Computed properties of SrMgTa2N4 (I-4m2)

The starting structure is that of MgZrN2 (I4_1/amd), with Zr replaced by Ta and half of the Mg replaced by Sr in one ordered arrangement.

We optimised the atoms and lattice with plane-wave PBE in Quantum ESPRESSO, keeping the symmetry. For comparison we relaxed it with the machine-learned potential PET-OMat-S.

Computing times, on virtual CPUs of a shared server
Method | k-points | One run
PBE (Quantum ESPRESSO) | 12×12×12 | 6.6 min on 8 CPUs
LAK (VASP) | 12×12×12 | not given
PET-OMat-S | n/a | under 1 s on 1 CPU
One run is the wall time to compute the 8-atom cell from scratch, at fixed geometry with those k-points, plus any analysis of its bands, orbitals and charges, which differs between methods.

A machine-learned potential finds that this structure, once disturbed, distorts and gains at least 233 meV per atom. The density of states is a broadened average over interpolated bands, and can be 20% or more from the value at the Fermi level itself.

Method | Formation energy (eV/atom) | Volume per atom (Å³) | Density of states at E_F (states/eV per atom)
PBE | −0.735 | 12.12 | 0.35
PET-OMat-S | −0.767 | 12.16 | n/a

It has no band gap in PBE, and the states at the Fermi level are mainly Ta d and N p.

At 0 K, PET-OMat-S finds it unstable, with imaginary vibration at the zone centre (down to 110i cm⁻¹).

The crystal is tetragonal (I-4m2). Its primitive cell in extended XYZ format, in Å:
8
Lattice="-2.2899 2.2899 4.6228 2.2899 -2.2899 4.6228 2.2899 2.2899 -4.6228" pbc="T T T"
N 0 2.29 0.156
N 0 0 2.134
N 0 2.29 4.467
N 0 0 7.111
Mg 2.29 0 2.311
Sr 0 0 4.623
Ta 0 2.29 2.311
Ta 0 0 0